Orthorhombic K2MnAlF7 from first principles

The starting structure is that of Na2ZnAlF7 (Imma), with Zn replaced by Mn, and Na replaced by K.

Method
VASP relaxed the atoms and the lattice in PBE+U, with PBE PAW potentials (F, Al, K_sv, Mn_pv), a 520 eV cutoff, Gaussian smearing of 0.05 eV, U = 3.9 eV on Mn d and 4×4×4 k-points along the computed cell's own vectors. r2SCAN was run once at that geometry, with no U, from the same starting spins. The spins are collinear and spin–orbit coupling is left out, so no moment has an orbital part. An atom's moment is the part within a sphere round it, so the atoms' moments needn't add up to the cell's. In a test, such moments on V to Ni lay typically 0.2 to 0.4 μB from measured ordered moments. In a test, a search of spin orders like the one below ended with antiparallel spins for three in four known antiferromagnets, and with parallel ones for seven in eight ferromagnets.

Computing times, on virtual CPUs of a shared server
Method | k-points | Work | Runs | Total CPU time
PBE+U (VASP) | 4×4×4 | 1 cell of 22 atoms, relaxed | 5 | 2.9 h
r2SCAN (VASP) | 4×4×4 | 1 cell of 22 atoms, fixed geometry | 1 | 88 min
A total includes any relaxation, mostly from another method's geometry, and further runs for band edges, spin states, other properties or references, whose cells and meshes can differ.

The PBE+U formation energy is against the pure elements, each relaxed by the same method but with no U on Mn. It includes the fitted corrections of Wang et al. (2021) that the Materials Project uses: −0.462 eV for each F and −1.668 eV for each Mn. In a test on known compounds, such values lay typically 0.05 eV per atom from measured enthalpies, and over 0.18 in one case of ten. It doesn't show whether the crystal is stable against other compounds.

Structure
The crystal is orthorhombic (Imma). Its 22-atom cell in POSCAR format:
K2MnAlF7
1.0
-3.8204 5.3386 4.0065
3.8204 -5.3386 4.0065
3.8204 5.3386 -4.0065
F Al K Mn
14 2 4 2
Direct
0.9636 0.3981 0.218
0.6186 0.6997 0.9189
0.3198 0.2543 0.718
0.7193 0.3003 0.4189
0.6802 0.7457 0.282
0.2807 0.6997 0.5811
0.9636 0.7457 0.5655
0.1227 0.8727 0.25
0.8773 0.1273 0.75
0.0364 0.6019 0.782
0.6802 0.3981 0.9345
0.0364 0.2543 0.4345
0.3198 0.6019 0.0655
0.3814 0.3003 0.0811
0.5 0.5 0
0 0.5 0.5
0 0 0
0.5 0.5 0.5
0.5 0 0
0.5 0 0.5
0 0 0.5
0 0.5 0

Spin moments in μB, in the same order of atoms:
PBE+U: −0.02 0.00 0.02 0.00 0.02 0.00 0.02 0.00 0.00 −0.02 −0.02 0.02 −0.02 0.00 0.00 0.00 0.00 0.00 0.00 0.00 4.68 −4.68
r2SCAN: −0.02 0.00 0.02 0.00 0.02 0.00 0.02 0.00 0.00 −0.02 −0.02 0.02 −0.02 0.00 0.00 0.00 0.00 0.00 0.00 0.00 4.63 −4.63

Results
Property | Method and value
Net spin moment of the 22-atom cell | PBE+U gives 0.00 μB, r2SCAN gives 0.00 μB
Formation energy | PBE+U gives −3.398 eV/atom
Volume | PBE+U gives 14.86 Å³ per atom

In PBE+U the state given has antiparallel spins that cancel, and a gap at the computed k-points. Its spins started with sizes of 5 μB on Mn. The crystal was first relaxed from a start with parallel spins, and one other pattern of signs was then tried at that geometry. That lay 4 meV per atom of Mn below the first state, so it was relaxed in its turn and is the one given. The first had parallel spins, with a net moment of 10.00 μB for this cell. So small a difference leaves the true order open. The relaxation kept the symmetry of the atoms and their starting spins. Any distortions of under 0.02 Å were then averaged out.